Relaxed structures: YIn3N4

The amount of C in YIn3N4 was varied, by putting it in place of one N atom (next to 6 In) in cells of 32, 16 and 8 atoms. In each cell the atoms and the lattice relaxed.

C substituting for N (next to 6 In) in YIn3N4 (Pm-3m), 6.25% C, relaxed in PBE (Quantum ESPRESSO):
{"group": "Im-3m", "cell": {"a": 9.549}, "sites": [["C", "2a", 0, 0, 0], ["In", "12d", 0, 0.25, 0.5], ["In", "12e", 0, 0, 0.2498], ["N", "6b", 0, 0, 0.5], ["N", "24h", 0, 0.2517, 0.2517], ["Y", "8c", 0.25, 0.25, 0.25]]}

C substituting for N (next to 6 In) in YIn3N4 (Pm-3m), 12.5% C, relaxed in PBE (Quantum ESPRESSO):
{"group": "Fm-3m", "cell": {"a": 9.567}, "sites": [["C", "4a", 0, 0, 0], ["In", "24e", 0, 0, 0.2493], ["N", "4b", 0, 0, 0.5], ["N", "24d", 0, 0.25, 0.25], ["Y", "8c", 0.25, 0.25, 0.25]]}

C substituting for N (next to 6 In) in YIn3N4 (Pm-3m), 25% C, relaxed in PBE (Quantum ESPRESSO):
{"group": "Pm-3m", "cell": {"a": 4.796}, "sites": [["C", "1a", 0, 0, 0], ["In", "3d", 0, 0, 0.5], ["N", "3c", 0, 0.5, 0.5], ["Y", "1b", 0.5, 0.5, 0.5]]}
